Computed properties of Cs2LiRuC6N6 (Fm-3m)

Cs2LiRuC6N6 was derived from Cs2LiFeC6N6 (Fm-3m) by replacing Fe by Ru.

The geometry is from PBEsol (VASP, 520 eV cutoff) under symmetry constraints. Values from the machine-learned potential MACE-MPA-0 follow a separate relaxation.

Computing times, on virtual CPUs of a shared Intel Xeon server
Method | k-points | One run
PBEsol (VASP) | 5×5×5 | not given
r2SCAN (Quantum ESPRESSO) | 5×5×5 | 13 min on 16 CPUs
MS1 (VASP) | 5×5×5 | not given
HSE12 (VASP) | 3×3×3 | not given
MACE-MPA-0 | n/a | under 1 s on 1 CPU
PBEsol+DMFT (w2dynamics) | 6×6×6 | not given
One run is the wall time to compute the 16-atom cell from scratch, at fixed geometry with those k-points, plus any analysis of its bands, orbitals and charges, which differs between methods. DMFT's k-points and times are for primitive cells, which can have fewer atoms, and one run covers its bands and all the iterations of its loop.

A machine-learned potential finds that this structure, once disturbed, distorts and gains at least 6 meV per atom. The formation energy's elemental references include diamond-cubic C. The density of states is a broadened average over interpolated bands, and can be 20% or more from the value at the Fermi level itself. The spins were started parallel, and another order may lie lower.

Property | PBEsol | MACE-MPA-0
Formation energy (eV/atom) | −0.109 | −0.276
Spin moment per atom (μB) | 0.06 | n/a
Volume per atom (Å³) | 18.97 | 19.87
Density of states within 0.4 eV of E_F (states/eV per atom) | 0.33 | n/a

It has no band gap in PBEsol, and the states at the Fermi level are mainly Ru d and N p. The hybrid HSE06 in the program VASP has no result, as it failed a test of convergence. Dynamical mean-field theory (PBEsol+DMFT in w2dynamics; U = 4.8 eV and J = 0.62 eV on Ru d; a static U of 6 eV on N p) describes the paramagnet at 600 K. Such results depend on U and J, and some true Mott insulators stay metals. The paramagnet is a bad metal, in which d electrons of Ru scatter too strongly to form quasiparticles, so it has no mass enhancement. It has unscreened d moments of up to 0.7 μB.

At 0 K, MACE-MPA-0 finds it unstable, with imaginary vibration at the zone centre (down to 49i cm⁻¹).

The crystal is cubic (Fm-3m). Its primitive cell in fractional coordinates:
a, b, c = 7.543, 7.543, 7.543 Å; α, β, γ = 60°, 60°, 60°
Li 0 0 0
C 0.6881 0.3119 0.3119
C 0.3119 0.6881 0.6881
C 0.3119 0.6881 0.3119
C 0.6881 0.3119 0.6881
C 0.3119 0.3119 0.6881
C 0.6881 0.6881 0.3119
N 0.7984 0.2016 0.2016
N 0.2016 0.7984 0.7984
N 0.2016 0.7984 0.2016
N 0.7984 0.2016 0.7984
N 0.2016 0.2016 0.7984
N 0.7984 0.7984 0.2016
Ru 0.5 0.5 0.5
Cs 0.25 0.25 0.25
Cs 0.75 0.75 0.75